SrLaCoH6 (F-43m)

The starting structure is a calculated one, made by putting other elements into a structure from the Materials Project or the Crystallography Open Database and relaxing it with the learned potential PET-OMat.

Method
The geometry is from PBEsol (our DFT code, 420 eV cutoff) under symmetry constraints. Single-point runs followed with r2SCAN (VASP) and rMS-RPBEl (VASP). Values from the machine-learned potential PET-OMat-S follow a separate relaxation.

Computing times, on virtual CPUs of a shared AMD EPYC server
Method | k-points | One run
PBEsol (our DFT code) | 7×7×7 | 14 s on 1 CPU
r2SCAN (VASP) | 7×7×7 | not given
rMS-RPBEl (VASP) | 7×7×7 | not given
HSE06 (our DFT code) | 7×7×7 | 43 s on 6 CPUs
HISS (our DFT code) | 7×7×7 | 43 s on 6 CPUs
PET-OMat-S | n/a | under 1 s on 1 CPU
PBEsol+DMFT (w2dynamics) | 8×8×8 | not given
One run is the wall time to compute the 9-atom cell from scratch, at fixed geometry with those k-points, plus any analysis of its bands, orbitals and charges, which differs between methods. DMFT's k-points and times are for primitive cells, which can have fewer atoms, and one run covers its bands and all the iterations of its loop.

rMS-RPBEl is a regularised meta-GGA “made simple”, meant for molecules on metals. The density of states is a broadened average over interpolated bands, and can be 20% or more from the value at the Fermi level itself. The spins were started parallel, and another order may lie lower.

Structure
The crystal is cubic (F-43m). Its primitive cell in POSCAR format:
SrLaCoH6
1.0
0 3.6352 3.6352
3.6352 0 3.6352
3.6352 3.6352 0
H Co Sr La
6 1 1 1
Direct
0.9727 0.5273 0.5273
0.9727 0.9727 0.5273
0.5273 0.9727 0.9727
0.5273 0.5273 0.9727
0.5273 0.9727 0.5273
0.9727 0.5273 0.9727
0.75 0.75 0.75
0 0 0
0.5 0.5 0.5

Stability
At 0 K, PBEsol finds no imaginary vibration at the zone centre.

Properties
Property | Method and value
Formation energy (eV/atom) | PBEsol gives −0.547, PET-OMat-S gives −0.496
Spin moment per atom (μB) | PBEsol gives 0.06, r2SCAN gives 0.22, rMS-RPBEl gives 0.22
Volume per atom (Å³) | PBEsol gives 10.68, PET-OMat-S gives 11.05
Bulk modulus (GPa) | PBEsol gives 67, PET-OMat-S gives 62
Density of states at E_F (states/eV per atom) | PBEsol gives 0.39, r2SCAN gives 0.06, rMS-RPBEl gives 0.05
Shear modulus (GPa) | PBEsol gives 31, PET-OMat-S gives 32

It has no band gap in PBEsol. Dynamical mean-field theory (PBEsol+DMFT in w2dynamics; U = 7.3 eV and J = 0.88 eV on Co d; no 4f states) describes the paramagnet at 600 K. Such results depend on U and J. The paramagnet is a metal whose quasiparticles are damped, so its mass enhancement is rough. It has a mass enhancement of 1.7 and no large unscreened d moment.